Relaxed structures: Hf2Ti3Si4

The amount of Al in Hf2Ti3Si4 was varied, by putting it in place of one Si atom (next to 3 Hf, 1 Si and 5 Ti) in cells of 36 and 18 atoms. In each cell the atoms and the lattice relaxed.

Al substituting for Si (next to 3 Hf, 1 Si and 5 Ti) in Hf2Ti3Si4 (P21/c), 6.25% Al, relaxed in r2SCAN:
36
Lattice="4.6198 0.0074 6.243 -2.1655 6.8044 6.2507 -2.1712 -6.7953 6.2388" pbc="T T T"
Si -1.306 -0.85 3.949
Ti 0.056 1.22 4.71
Si 2.069 -0.229 5.36
Hf 0.108 -2.222 5.821
Ti -2.164 0.047 6.238
Ti -2.165 6.796 6.25
Hf 2.367 2.216 6.646
Al -2.395 -2.522 7.068
Si 0.384 0.236 7.12
Si -2.393 4.26 7.068
Ti -1.022 -4.646 7.833
Ti 2.395 -1.206 7.783
Ti -1.027 2.194 7.837
Si 0.964 -3.156 8.45
Si 3.755 0.865 8.55
Si 0.989 3.637 8.484
Hf -0.995 -1.134 8.993
Hf -1.011 5.636 8.965
Ti 3.52 3.401 9.402
Hf 1.295 -5.621 9.758
Hf 1.298 1.177 9.777
Si -0.71 -3.624 10.237
Si -3.473 -0.85 10.186
Si -0.691 3.165 10.247
Ti 1.307 -2.177 10.844
Ti 1.313 4.625 10.903
Ti -2.113 1.218 10.955
Si -0.092 -0.232 11.616
Si 2.671 -4.249 11.663
Si 2.676 2.562 11.682
Hf -2.097 -2.222 12.087
Hf 0.216 2.234 12.895
Si -1.785 0.242 13.366
Ti 0.189 -1.173 14.052
Si 1.598 0.865 14.796
Ti 1.369 3.413 15.609

Al substituting for Si (next to 3 Hf, 1 Si and 5 Ti) in Hf2Ti3Si4 (P21/c), 6.25% Al, relaxed in PBEsol:
36
Lattice="4.5842 0.008 6.2015 -2.1596 6.7642 6.2178 -2.1659 -6.7546 6.2052" pbc="T T T"
Si -1.302 -0.851 3.933
Ti 0.049 1.211 4.683
Si 2.054 -0.23 5.323
Hf 0.104 -2.214 5.79
Ti -2.158 0.049 6.204
Ti -2.159 6.757 6.218
Hf 2.34 2.206 6.599
Al -2.387 -2.5 7.035
Si -2.385 4.241 7.035
Si 0.368 0.236 7.082
Ti 2.372 -1.196 7.734
Ti -1.026 -4.617 7.789
Ti -1.03 2.183 7.793
Si 0.951 -3.134 8.396
Si 0.978 3.618 8.431
Si 3.721 0.867 8.491
Hf -0.995 -1.122 8.95
Hf -1.012 5.607 8.92
Ti 3.486 3.381 9.344
Hf 1.272 -5.59 9.695
Hf 1.275 1.166 9.714
Si -3.463 -0.851 10.138
Si -0.723 -3.604 10.181
Si -0.703 3.144 10.191
Ti 1.286 -2.167 10.779
Ti 1.293 4.596 10.838
Ti -2.113 1.21 10.896
Si -0.099 -0.232 11.548
Si 2.638 -4.228 11.589
Si 2.644 2.542 11.606
Hf -2.095 -2.213 12.025
Hf 0.197 2.226 12.816
Si -1.795 0.243 13.293
Ti 0.17 -1.163 13.972
Si 1.569 0.868 14.705
Ti 1.342 3.394 15.518

Al substituting for Si (next to 3 Hf, 1 Si and 5 Ti) in Hf2Ti3Si4 (P21/c), 6.25% Al, relaxed in HSE06:
36
Lattice="4.6119 0.0072 6.2329 -2.1623 6.7909 6.2407 -2.1679 -6.7822 6.2293" pbc="T T T"
Si -1.307 -0.85 3.947
Ti 0.055 1.216 4.7
Si 2.07 -0.231 5.354
Hf 0.11 -2.221 5.815
Ti -2.16 0.05 6.229
Ti -2.161 6.782 6.24
Hf 2.36 2.212 6.632
Al -2.395 -2.515 7.059
Si 0.379 0.237 7.107
Si -2.394 4.254 7.06
Ti -1.022 -4.637 7.819
Ti 2.39 -1.202 7.775
Ti -1.027 2.192 7.822
Si 0.965 -3.15 8.437
Si 3.752 0.866 8.532
Si 0.991 3.631 8.472
Hf -0.993 -1.131 8.98
Hf -1.007 5.626 8.954
Ti 3.513 3.395 9.387
Hf 1.291 -5.612 9.74
Hf 1.293 1.172 9.759
Si -0.713 -3.619 10.22
Si -3.471 -0.851 10.174
Si -0.695 3.156 10.228
Ti 1.306 -2.176 10.825
Ti -2.112 1.214 10.937
Ti 1.312 4.614 10.888
Si 2.669 -4.241 11.643
Si -0.088 -0.235 11.599
Si 2.674 2.554 11.659
Hf -2.093 -2.218 12.071
Hf 0.215 2.229 12.872
Si -1.785 0.244 13.346
Ti 0.188 -1.169 14.033
Si 1.598 0.865 14.769
Ti 1.366 3.406 15.584

Al substituting for Si (next to 3 Hf, 1 Si and 5 Ti) in Hf2Ti3Si4 (P21/c), 12.5% Al, relaxed in r2SCAN:
18
Lattice="2.1759 -0.0104 -6.2593 -0.0062 -6.8264 -0.0135 -6.7972 -0.0062 0.0069" pbc="T T T"
Hf -0.085 -4.629 -5.863
Si -2.076 -6.612 -5.398
Al -4.851 -2.551 -5.43
Ti -3.475 -4.683 -4.665
Ti -0.093 -1.2 -4.68
Si -1.479 -3.192 -4.051
Si 1.307 -5.975 -3.959
Hf -3.448 -1.156 -3.504
Ti 1.067 -3.427 -3.107
Hf -1.161 -5.663 -2.734
Si -3.162 -3.662 -2.263
Si -5.926 -0.869 -2.289
Ti -1.146 -2.198 -1.653
Ti -4.573 -5.618 -1.547
Si -2.54 -0.248 -0.87
Si 0.214 -4.274 -0.825
Hf -4.513 -2.243 -0.419
Ti -6.798 -6.796 -0.014

Al substituting for Si (next to 3 Hf, 1 Si and 5 Ti) in Hf2Ti3Si4 (P21/c), 12.5% Al, relaxed in PBEsol:
18
Lattice="2.1707 -0.0109 -6.2261 -0.0072 -6.7857 -0.0143 -6.7556 -0.0072 0.0156" pbc="T T T"
Hf -0.081 -4.6 -5.837
Si -2.064 -6.574 -5.363
Al -4.812 -2.53 -5.388
Ti -0.087 -1.192 -4.652
Ti -3.448 -4.656 -4.634
Si -1.462 -3.171 -4.031
Si 1.302 -5.933 -3.943
Hf -3.419 -1.145 -3.472
Ti 1.063 -3.406 -3.09
Hf -1.153 -5.633 -2.722
Si -5.885 -0.87 -2.263
Si -3.145 -3.644 -2.246
Ti -1.137 -2.188 -1.644
Ti -4.545 -5.586 -1.531
Si -2.517 -0.25 -0.863
Si 0.211 -4.253 -0.825
Hf -4.481 -2.236 -0.408
Ti -6.757 -6.753 -0.006

Al substituting for Si (next to 3 Hf, 1 Si and 5 Ti) in Hf2Ti3Si4 (P21/c), 12.5% Al, relaxed in HSE06:
18
Lattice="2.1737 -0.0101 -6.2489 -0.0064 -6.8143 -0.0132 -6.7867 -0.0063 0.0081" pbc="T T T"
Hf -0.086 -4.621 -5.856
Si -2.075 -6.598 -5.389
Al -4.846 -2.542 -5.417
Ti -3.47 -4.675 -4.657
Ti -0.094 -1.197 -4.665
Si 1.309 -5.962 -3.956
Si -1.472 -3.186 -4.044
Hf -3.44 -1.152 -3.496
Ti 1.065 -3.42 -3.102
Hf -1.162 -5.656 -2.731
Si -3.162 -3.657 -2.26
Si -5.918 -0.869 -2.279
Ti -1.141 -2.195 -1.652
Ti -4.566 -5.61 -1.545
Si -2.531 -0.252 -0.865
Si 0.217 -4.267 -0.826
Hf -4.505 -2.24 -0.414
Ti -6.786 -6.781 -0.013
